Relaxed structures: Zr4TiCrN6

In Zr4TiCrN6, one N atom in 24 (site 3 of 6) was replaced by B, C or O. All runs used one cell of 48 atoms, in which the atoms and the lattice relaxed.

Zr4TiCrN6 (P3m1), spin-polarized, relaxed in PBEsol:
{"group": "P3m1", "cell": {"a": 3.157, "c": 15.004}, "sites": [["Cr", "1c", "2/3", "1/3", 0.2464], ["N", "1a", 0, 0, 0.3158], ["N", "1a", 0, 0, 0.8465], ["N", "1b", "1/3", "2/3", 0.1759], ["N", "1b", "1/3", "2/3", 0.6695], ["N", "1c", "2/3", "1/3", 0.003], ["N", "1c", "2/3", "1/3", 0.4896], ["Ti", "1b", "1/3", "2/3", 0.9227], ["Zr", "1a", 0, 0, 0.0903], ["Zr", "1a", 0, 0, 0.5803], ["Zr", "1b", "1/3", "2/3", 0.4016], ["Zr", "1c", "2/3", "1/3", 0.7584]]}

B substituting for N (site 3 of 6) in Zr4TiCrN6 (P3m1), 1 in 24, spin-polarized, relaxed in PBEsol:
{"group": "P3m1", "cell": {"a": 6.333, "c": 15.032}, "sites": [["B", "1a", 0, 0, 0.3316], ["Cr", "1c", "2/3", "1/3", 0.7537], ["Cr", "3d", 0.1665, 0.3331, 0.7533], ["N", "1a", 0, 0, 0.8241], ["N", "1b", "1/3", "2/3", 0.15], ["N", "1b", "1/3", "2/3", 0.6853], ["N", "1c", "2/3", "1/3", 0.514], ["N", "1c", "2/3", "1/3", 0.996], ["N", "3d", 0, 0.5, 0.8241], ["N", "3d", 0.0005, 0.5002, 0.3307], ["N", "3d", 0.1666, 0.3331, 0.9964], ["N", "3d", 0.1674, 0.3349, 0.5113], ["N", "3d", 0.333, 0.1665, 0.6848], ["N", "3d", 0.3349, 0.1674, 0.1527], ["Ti", "1a", 0, 0, 0.0762], ["Ti", "3d", 0.5013, 0.0026, 0.0756], ["Zr", "1a", 0, 0, 0.5988], ["Zr", "1b", "1/3", "2/3", 0.4197], ["Zr", "1b", "1/3", "2/3", 0.9093], ["Zr", "1c", "2/3", "1/3", 0.242], ["Zr", "3d", 0.0008, 0.5004, 0.6005], ["Zr", "3d", 0.1679, 0.3358, 0.2406], ["Zr", "3d", 0.3333, 0.1666, 0.9091], ["Zr", "3d", 0.336, 0.168, 0.4207]]}

C substituting for N (site 3 of 6) in Zr4TiCrN6 (P3m1), 1 in 24, spin-polarized, relaxed in PBEsol:
{"group": "P3m1", "cell": {"a": 6.323, "c": 15.014}, "sites": [["C", "1a", 0, 0, 0.3311], ["Cr", "1c", "2/3", "1/3", 0.7534], ["Cr", "3d", 0.1666, 0.3333, 0.7533], ["N", "1a", 0, 0, 0.8241], ["N", "1b", "1/3", "2/3", 0.1521], ["N", "1b", "1/3", "2/3", 0.6847], ["N", "1c", "2/3", "1/3", 0.5118], ["N", "1c", "2/3", "1/3", 0.9966], ["N", "3d", 0, 0.5, 0.8241], ["N", "3d", 0.0001, 0.5001, 0.3306], ["N", "3d", 0.1667, 0.3335, 0.9969], ["N", "3d", 0.167, 0.334, 0.5107], ["N", "3d", 0.3332, 0.1666, 0.6845], ["N", "3d", 0.3341, 0.1671, 0.1532], ["Ti", "1a", 0, 0, 0.0768], ["Ti", "3d", 0.5006, 0.0012, 0.0764], ["Zr", "1a", 0, 0, 0.5985], ["Zr", "1b", "1/3", "2/3", 0.4199], ["Zr", "1b", "1/3", "2/3", 0.9095], ["Zr", "1c", "2/3", "1/3", 0.2417], ["Zr", "3d", 0.0003, 0.5002, 0.5993], ["Zr", "3d", 0.1661, 0.3322, 0.2418], ["Zr", "3d", 0.3325, 0.1662, 0.4196], ["Zr", "3d", 0.3334, 0.1667, 0.9095]]}

O substituting for N (site 3 of 6) in Zr4TiCrN6 (P3m1), 1 in 24, spin-polarized, relaxed in PBEsol:
{"group": "P3m1", "cell": {"a": 6.31, "c": 15.02}, "sites": [["Cr", "1c", "2/3", "1/3", 0.7544], ["Cr", "3d", 0.1666, 0.3332, 0.7547], ["N", "1a", 0, 0, 0.824], ["N", "1b", "1/3", "2/3", 0.1523], ["N", "1b", "1/3", "2/3", 0.6841], ["N", "1c", "2/3", "1/3", 0.5114], ["N", "1c", "2/3", "1/3", 0.9968], ["N", "3d", 0.0001, 0.5001, 0.8239], ["N", "3d", 0.0005, 0.5003, 0.3302], ["N", "3d", 0.1661, 0.3323, 0.5102], ["N", "3d", 0.1664, 0.3329, 0.9968], ["N", "3d", 0.3326, 0.1663, 0.1535], ["N", "3d", 0.3331, 0.1666, 0.6842], ["O", "1a", 0, 0, 0.3302], ["Ti", "1a", 0, 0, 0.0772], ["Ti", "3d", 0.5002, 0.0005, 0.078], ["Zr", "1a", 0, 0, 0.5988], ["Zr", "1b", "1/3", "2/3", 0.4195], ["Zr", "1b", "1/3", "2/3", 0.9096], ["Zr", "1c", "2/3", "1/3", 0.2419], ["Zr", "3d", 0.1704, 0.3408, 0.2395], ["Zr", "3d", 0.3333, 0.1667, 0.9092], ["Zr", "3d", 0.3417, 0.1708, 0.4216], ["Zr", "3d", 0.5002, 0.0004, 0.5981]]}
